Relaxed structures: YHfCu4

The amount of Ag in YHfCu4 was varied, by putting it in place of one Cu atom (10-fold site) in cells of 48, 24 and 12 atoms. In each cell the atoms and the lattice relaxed.

YHfCu4 (P4/mmm), relaxed in PBEsol (our DFT code):
{"group": "P4/mmm", "cell": {"a": 3.319, "c": 8.564}, "sites": [["Cu", "2g", 0, 0, 0.334], ["Cu", "2h", 0.5, 0.5, 0.1945], ["Hf", "1d", 0.5, 0.5, 0.5], ["Y", "1a", 0, 0, 0]]}

YHfCu4 (P4/mmm), relaxed in BEEF-vdW (VASP):
{"group": "P4/mmm", "cell": {"a": 3.393, "c": 8.733}, "sites": [["Cu", "2g", 0, 0, 0.3359], ["Cu", "2h", 0.5, 0.5, 0.1924], ["Hf", "1d", 0.5, 0.5, 0.5], ["Y", "1a", 0, 0, 0]]}

YHfCu4 (P4/mmm), relaxed in r2SCAN+SOC (our DFT code):
{"group": "P4/mmm", "cell": {"a": 3.347, "c": 8.606}, "sites": [["Cu", "2g", 0, 0, 0.3358], ["Cu", "2h", 0.5, 0.5, 0.1954], ["Hf", "1d", 0.5, 0.5, 0.5], ["Y", "1a", 0, 0, 0]]}

YHfCu4 (P4/mmm), relaxed in HSE06 (our DFT code):
{"group": "P4/mmm", "cell": {"a": 3.395, "c": 8.591}, "sites": [["Cu", "2g", 0, 0, 0.3366], ["Cu", "2h", 0.5, 0.5, 0.1917], ["Hf", "1d", 0.5, 0.5, 0.5], ["Y", "1a", 0, 0, 0]]}

Ag substituting for Cu (10-fold site) in YHfCu4 (P4/mmm), 3.12% Ag, relaxed in r2SCAN (our DFT code):
{"group": "I4mm", "cell": {"a": 9.508, "c": 17.218}, "sites": [["Ag", "2a", 0, 0, 0.1638], ["Cu", "2a", 0, 0, 0.3331], ["Cu", "2a", 0, 0, 0.6679], ["Cu", "2a", 0, 0, 0.8304], ["Cu", "4b", 0, 0.5, 0.1679], ["Cu", "4b", 0, 0.5, 0.3322], ["Cu", "8c", 0.2497, 0.2497, 0.8324], ["Cu", "8c", 0.2499, 0.2499, 0.1686], ["Cu", "8d", 0, 0.2479, 0.4037], ["Cu", "8d", 0, 0.2503, 0.9017], ["Cu", "8d", 0, 0.2528, 0.5971], ["Cu", "8d", 0, 0.2594, 0.0972], ["Hf", "8d", 0, 0.2497, 0.7495], ["Hf", "8d", 0, 0.2539, 0.2519], ["Y", "2a", 0, 0, 0.5016], ["Y", "2a", 0, 0, 0.996], ["Y", "4b", 0, 0.5, 0.4981], ["Y", "8c", 0.2493, 0.2493, 0.0006]]}

Ag substituting for Cu (10-fold site) in YHfCu4 (P4/mmm), 3.12% Ag, relaxed in PBEsol (our DFT code):
{"group": "I4mm", "cell": {"a": 9.423, "c": 17.135}, "sites": [["Ag", "2a", 0, 0, 0.1636], ["Cu", "2a", 0, 0, 0.3335], ["Cu", "2a", 0, 0, 0.667], ["Cu", "2a", 0, 0, 0.8313], ["Cu", "4b", 0, 0.5, 0.1673], ["Cu", "4b", 0, 0.5, 0.3331], ["Cu", "8c", 0.2498, 0.2498, 0.8331], ["Cu", "8c", 0.2499, 0.2499, 0.1679], ["Cu", "8d", 0, 0.2483, 0.404], ["Cu", "8d", 0, 0.2503, 0.9021], ["Cu", "8d", 0, 0.2522, 0.5968], ["Cu", "8d", 0, 0.2588, 0.0967], ["Hf", "8d", 0, 0.2497, 0.7495], ["Hf", "8d", 0, 0.254, 0.2518], ["Y", "2a", 0, 0, 0.5012], ["Y", "2a", 0, 0, 0.9963], ["Y", "4b", 0, 0.5, 0.4985], ["Y", "8c", 0.2494, 0.2494, 0.0005]]}

Ag substituting for Cu (10-fold site) in YHfCu4 (P4/mmm), 6.25% Ag, relaxed in r2SCAN (our DFT code):
{"group": "I4mm", "cell": {"a": 6.734, "c": 17.29}, "sites": [["Ag", "2a", 0, 0, 0.1634], ["Cu", "2a", 0, 0, 0.3312], ["Cu", "2a", 0, 0, 0.6681], ["Cu", "2a", 0, 0, 0.8325], ["Cu", "4b", 0, 0.5, 0.1693], ["Cu", "4b", 0, 0.5, 0.3329], ["Cu", "8c", 0.2386, 0.2386, 0.597], ["Cu", "8c", 0.2496, 0.2496, 0.9027], ["Hf", "8c", 0.2464, 0.2464, 0.7512], ["Y", "2a", 0, 0, 0.4964], ["Y", "2a", 0, 0, 0.9974], ["Y", "4b", 0, 0.5, 0.0014]]}

Ag substituting for Cu (10-fold site) in YHfCu4 (P4/mmm), 6.25% Ag, relaxed in PBEsol (our DFT code):
{"group": "I4mm", "cell": {"a": 6.677, "c": 17.192}, "sites": [["Ag", "2a", 0, 0, 0.1632], ["Cu", "2a", 0, 0, 0.3319], ["Cu", "2a", 0, 0, 0.6674], ["Cu", "2a", 0, 0, 0.8334], ["Cu", "4b", 0, 0.5, 0.1684], ["Cu", "4b", 0, 0.5, 0.3336], ["Cu", "8c", 0.2395, 0.2395, 0.5965], ["Cu", "8c", 0.25, 0.25, 0.4031], ["Hf", "8c", 0.2463, 0.2463, 0.7512], ["Y", "2a", 0, 0, 0.4968], ["Y", "2a", 0, 0, 0.9975], ["Y", "4b", 0, 0.5, 0.0012]]}

Ag substituting for Cu (10-fold site) in YHfCu4 (P4/mmm), 12.5% Ag, relaxed in r2SCAN (our DFT code):
12
Lattice="-3.3902 3.3902 0 -3.3902 -3.3902 0 3.3902 0 8.6597" pbc="T T T"
Y -3.39 0 0.04
Cu -1.695 -1.695 1.646
Cu -1.695 1.695 1.646
Ag 0 0 2.842
Cu -3.39 0 2.95
Hf -1.695 -1.695 4.378
Hf -1.695 1.695 4.378
Cu -3.39 0 5.726
Cu 0 0 5.801
Cu -1.695 -1.695 6.99
Cu -1.695 1.695 6.99
Y -3.39 0 8.572

Ag substituting for Cu (10-fold site) in YHfCu4 (P4/mmm), 12.5% Ag, relaxed in PBEsol (our DFT code):
12
Lattice="-3.36 3.36 0 -3.36 -3.36 0 3.36 0 8.6114" pbc="T T T"
Y -3.36 0 0.035
Cu -1.68 -1.68 1.63
Cu -1.68 1.68 1.63
Ag 0 0 2.821
Cu -3.36 0 2.918
Hf -1.68 -1.68 4.352
Hf -1.68 1.68 4.352
Cu -3.36 0 5.71
Cu 0 0 5.778
Cu -1.68 -1.68 6.957
Cu -1.68 1.68 6.957
Y -3.36 0 8.53

Ag substituting for Cu (10-fold site) in YHfCu4 (P4/mmm), 12.5% Ag, relaxed in BEEF-vdW (VASP):
12
Lattice="-3.4343 3.4343 0 -3.4343 -3.4343 0 3.4343 0 8.7928" pbc="T T T"
Y -3.434 0 0.033
Cu -1.717 -1.717 1.644
Cu -1.717 1.717 1.644
Ag 0 0 2.891
Cu -3.434 0 2.995
Hf -1.717 -1.717 4.448
Hf -1.717 1.717 4.448
Cu -3.434 0 5.816
Cu 0 0 5.883
Cu -1.717 -1.717 7.122
Cu -1.717 1.717 7.122
Y -3.434 0 8.709

Ag substituting for Cu (10-fold site) in YHfCu4 (P4/mmm), 12.5% Ag, relaxed in r2SCAN+SOC (our DFT code):
12
Lattice="-3.3894 3.3894 0 -3.3894 -3.3894 0 3.3894 0 8.6566" pbc="T T T"
Y -3.389 0 0.04
Cu -1.695 -1.695 1.647
Cu -1.695 1.695 1.647
Ag 0 0 2.843
Cu -3.389 0 2.951
Hf -1.695 -1.695 4.376
Hf -1.695 1.695 4.376
Cu -3.389 0 5.722
Cu 0 0 5.796
Cu -1.695 -1.695 6.987
Cu -1.695 1.695 6.987
Y -3.389 0 8.569

Ag substituting for Cu (10-fold site) in YHfCu4 (P4/mmm), 12.5% Ag, relaxed in HSE06 (our DFT code):
12
Lattice="-3.4296 3.4296 0 -3.4296 -3.4296 0 3.4296 0 8.6658" pbc="T T T"
Y -3.43 0 0.034
Cu -1.715 -1.715 1.624
Cu -1.715 1.715 1.624
Ag 0 0 2.858
Cu -3.43 0 2.952
Hf -1.715 -1.715 4.377
Hf -1.715 1.715 4.377
Cu -3.43 0 5.727
Cu 0 0 5.794
Cu -1.715 -1.715 7.022
Cu -1.715 1.715 7.022
Y -3.43 0 8.585
